Computed properties of Hf2WB2 (P4/mbm)

This crystal was derived from Ta2WB2 (P4/mbm) by replacing Ta by Hf.

How was it computed?
Our DFT code relaxed the cell in r2SCAN, with our DFT code's soft PAW datasets, plane waves to 500 eV, Gaussian smearing of 0.1 eV. A copy was also relaxed with PBEsol (our DFT code).

Computing times, on virtual CPUs of a shared AMD EPYC server
Method | k-points | One run
r2SCAN (our DFT code) | 6×6×10 | 80 s on 1 CPU
PBEsol (our DFT code) | 6×6×10 | 35 s on 1 CPU
revTPSS (VASP) | 6×6×10 | not given
HSE06 (our DFT code) | 6×6×10 | 74 s on 8 CPUs
HISS+SOC (our DFT code) | 6×6×10 | 5.7 min on 16 CPUs
One run is the wall time to compute the 10-atom cell from scratch, at fixed geometry with those k-points, plus any analysis of its bands, orbitals and charges, which differs between methods.

The resistivity is only the part that phonons cause in a perfect, ordered crystal, by the Boltzmann equation with harmonic phonons and no thermal expansion. In tests, half of 74 compounds measured 1.1 to 2 times r2SCAN's value, or 1.2 to 2.1 times PBEsol's, in part from their defects. A quarter measured more, carbides often several times as much, and a few about a third less than was computed. Spin-orbit coupling is left out, and can matter with Hf or W: in tests with Ta, W, Re, Ir and Pt, leaving it out put the resistivity 4 to 36% low. The mean over directions is the inverse of the mean conductivity, and is near a polycrystal's value.

What does the calculation predict?
Formation energy (eV/atom): r2SCAN gives −0.608, PBEsol gives −0.612
Volume per atom (Å³): r2SCAN gives 13.33, PBEsol gives 13.08
Resistivity from phonons at 300 K (mean over directions), in μΩ cm: r2SCAN gives 14.5, PBEsol gives 13.5
Bulk modulus (GPa): PBEsol gives 229

It has no band gap in r2SCAN, and the states at the Fermi level are mainly W d and Hf d. It has none in HSE06 or HISS+SOC either.

What is known of its stability?
At 0 K, r2SCAN finds no imaginary vibration in a supercell of 160 atoms.

Where are the atoms?
The crystal is tetragonal (P4/mbm). Its primitive cell in fractional coordinates:
a, b, c = 6.283, 6.283, 3.378 Å; α, β, γ = 90°, 90°, 90°
B 0.3948 0.8948 0.5
B 0.6052 0.1052 0.5
B 0.1052 0.3948 0.5
B 0.8948 0.6052 0.5
Hf 0.1834 0.6834 0
Hf 0.8166 0.3166 0
Hf 0.3166 0.1834 0
Hf 0.6834 0.8166 0
W 0 0 0.5
W 0.5 0.5 0.5